Relaxed structures: ScGa4Al3N8

One point defect at a time was put into ScGa4Al3N8: N vacancy (site 1 of 8); Al vacancy (site 3 of 3); Ga vacancy (site 1 of 4). The perfect cell has 32 atoms. Its lattice was held, and the atoms relaxed.

ScGa4Al3N8 (Pm), relaxed in PBEsol (VASP):
{"group": "Pm", "cell": {"a": 5.522, "b": 3.19, "c": 10.327, "beta": 90.23}, "sites": [["Al", "1a", 0.3323, 0, 0.9964], ["Al", "1b", 0.1646, 0.5, 0.7583], ["Al", "1b", 0.8326, 0.5, 0.9981], ["Ga", "1a", 0.6671, 0, 0.7542], ["Ga", "1a", 0.6705, 0, 0.2445], ["Ga", "1b", 0.1653, 0.5, 0.2415], ["Ga", "1b", 0.8363, 0.5, 0.4986], ["N", "1a", 0.3239, 0, 0.7045], ["N", "1a", 0.3355, 0, 0.1816], ["N", "1a", 0.6672, 0, 0.9437], ["N", "1a", 0.6804, 0, 0.4339], ["N", "1b", 0.1563, 0.5, 0.429], ["N", "1b", 0.1637, 0.5, 0.9424], ["N", "1b", 0.8324, 0.5, 0.181], ["N", "1b", 0.8395, 0.5, 0.6913], ["Sc", "1a", 0.3326, 0, 0.501]]}

A neutral N vacancy (site 1 of 8) in ScGa4Al3N8 (Pm), 32-atom cell, spin-polarized, relaxed in r2SCAN (VASP):
31
Lattice="-5.5261 3.1931 -0.0104 5.5261 3.1931 0.0104 -0.0195 -3.1931 -10.344" pbc="T T T"
N 0.907 -1.597 -8.475
N -1.889 -0.013 -8.47
N 3.637 0.013 -8.46
N 0.853 1.597 -8.449
Ga -0.932 -1.597 -7.873
Ga -3.742 -0.01 -7.811
Ga 1.784 0.01 -7.801
Ga -0.993 1.597 -7.746
N 4.655 1.597 -5.899
N 1.761 0.017 -5.824
N 1.761 3.176 -5.824
Sc -1.773 0.071 -5.25
Ga -4.61 1.597 -5.165
Sc -1.773 3.122 -5.25
Ga 0.788 1.597 -5.139
N 0.888 4.79 -3.179
N 0.92 1.597 -3.122
N -1.775 3.184 -3.118
N 3.751 3.202 -3.108
Al -0.891 1.597 -2.522
Ga -3.661 3.188 -2.547
Ga 1.865 3.199 -2.537
Al -0.915 4.79 -2.531
N -0.91 1.597 -0.607
N -3.686 3.183 -0.574
N 1.84 3.203 -0.563
N -0.921 4.79 -0.619
Al 0.927 1.597 -0.029
Al -1.839 3.193 -0.039
Al 3.687 3.194 -0.028
Al 0.905 4.79 -0.006

A neutral N vacancy (site 1 of 8) in ScGa4Al3N8 (Pm), 32-atom cell, spin-polarized, relaxed in PBEsol (VASP):
31
Lattice="-5.5224 3.1899 -0.0111 5.5224 3.1899 0.0111 -0.0209 -3.1899 -10.3271" pbc="T T T"
N 0.905 -1.595 -8.453
N -1.889 -0.012 -8.445
N 3.633 0.012 -8.434
N 0.852 1.595 -8.424
Ga -0.933 -1.595 -7.855
Ga -3.741 -0.009 -7.793
Ga 1.782 0.009 -7.782
Ga -0.99 1.595 -7.724
N 4.649 1.595 -5.883
N 1.76 0.017 -5.811
N 1.76 3.173 -5.811
Sc -1.778 0.067 -5.244
Ga -4.607 1.595 -5.157
Sc -1.778 3.123 -5.244
Ga 0.785 1.595 -5.131
N 0.894 4.785 -3.176
N 0.925 1.595 -3.122
N -1.78 3.181 -3.128
N 3.742 3.198 -3.117
Al -0.891 1.595 -2.529
Ga -3.658 3.184 -2.547
Ga 1.864 3.196 -2.536
Al -0.915 4.785 -2.535
N -0.909 1.595 -0.608
N -3.682 3.179 -0.578
N 1.841 3.2 -0.567
N -0.92 4.785 -0.62
Al 0.928 1.595 -0.03
Al -1.837 3.189 -0.038
Al 3.686 3.191 -0.027
Al 0.905 4.785 -0.004

A neutral Al vacancy (site 3 of 3) in ScGa4Al3N8 (Pm), 32-atom cell, spin-polarized, relaxed in r2SCAN (VASP):
31
Lattice="-5.5261 3.1931 -0.0104 5.5261 3.1931 0.0104 -0.0195 -3.1931 -10.344" pbc="T T T"
N 0.92 -1.61 -8.474
N -1.881 0 -8.473
N 0.92 1.61 -8.474
N 3.657 0 -8.166
Ga -0.905 -1.556 -7.855
Ga -0.905 1.556 -7.855
Ga -3.715 0 -7.797
Ga 1.76 0 -7.815
N 1.735 0 -5.867
N -0.869 1.575 -5.918
N 4.657 1.618 -5.907
N 1.758 3.193 -5.846
Ga -4.631 1.597 -5.191
Ga 0.895 1.596 -5.181
Sc -1.852 3.193 -5.212
Sc -1.848 0 -5.128
N 0.877 1.592 -3.22
N 0.877 4.795 -3.22
N -1.809 3.193 -3.119
N 3.738 3.193 -3.003
Ga -3.692 3.193 -2.572
Al -0.911 1.614 -2.512
Ga 1.83 3.193 -2.541
Al -0.911 4.772 -2.512
N -0.786 1.803 -0.661
N -0.786 4.583 -0.661
N -3.683 3.193 -0.595
N 1.6 3.193 -0.641
Al 0.941 1.566 -0.003
Al -1.862 3.193 -0.021
Al 0.941 4.82 -0.003

A neutral Ga vacancy (site 1 of 4) in ScGa4Al3N8 (Pm), 32-atom cell, spin-polarized, relaxed in r2SCAN (VASP) (doubtful: the cell, or its vacuum, may be too small for this result):
31
Lattice="-5.5261 3.1931 -0.0104 5.5261 3.1931 0.0104 -0.0195 -3.1931 -10.344" pbc="T T T"
N -2.105 -0.745 -8.644
N 3.421 0.745 -8.633
N 1.088 -1.597 -8.495
N 0.849 1.597 -8.485
Ga -3.739 -0.071 -7.767
Ga 1.787 0.071 -7.757
Ga -0.657 -1.597 -7.706
N 4.752 1.597 -5.853
N 1.793 0.005 -5.842
N -0.866 1.597 -5.81
N 1.793 3.188 -5.842
Sc -1.795 0.009 -5.159
Ga 0.891 1.597 -5.189
Sc -1.795 3.184 -5.159
Ga -4.554 1.597 -5.144
N 0.915 1.597 -3.195
N 0.865 4.79 -3.155
N -1.789 3.198 -3.019
N 3.737 3.188 -3.009
Al -0.881 1.597 -2.556
Ga -3.69 3.194 -2.552
Ga 1.836 3.192 -2.541
Al -0.941 4.79 -2.464
N -0.847 1.597 -0.677
N -3.731 3.167 -0.596
N 1.796 3.22 -0.586
N -1.012 4.79 -0.514
Al 0.949 1.597 -0.053
Al -1.876 3.095 -0.105
Al 3.65 3.292 -0.094
Al 0.833 4.79 -0.024

A neutral Ga vacancy (site 1 of 4) in ScGa4Al3N8 (Pm), 32-atom cell, spin-polarized, relaxed in PBEsol (VASP) (doubtful: the cell, or its vacuum, may be too small for this result):
31
Lattice="-5.5224 3.1899 -0.0111 5.5224 3.1899 0.0111 -0.0209 -3.1899 -10.3271" pbc="T T T"
Al 0.8 1.595 -10.32
N -2.115 -0.773 -8.628
N 3.408 0.773 -8.617
N 1.095 -1.595 -8.472
N 0.8 1.595 -8.435
Ga -3.751 -0.089 -7.759
Ga -0.647 -1.595 -7.694
Ga 1.771 0.089 -7.748
N 1.807 0.002 -5.831
N -0.839 1.595 -5.81
N 4.753 1.595 -5.838
N 1.807 3.188 -5.831
Sc -1.785 0.008 -5.159
Ga 0.918 1.595 -5.175
Sc -1.785 3.182 -5.159
Ga -4.541 1.595 -5.136
N 0.921 1.595 -3.192
N 0.868 4.785 -3.155
N -1.795 3.193 -3.035
N 3.727 3.186 -3.024
Al -0.881 1.595 -2.56
Ga -3.689 3.186 -2.548
Ga 1.833 3.194 -2.536
Al -0.941 4.785 -2.466
N -0.848 1.595 -0.679
N -3.733 3.16 -0.597
N 1.789 3.22 -0.586
N -1.021 4.785 -0.517
Al 0.947 1.595 -0.051
Al -1.879 3.092 -0.1
Al 3.643 3.288 -0.088
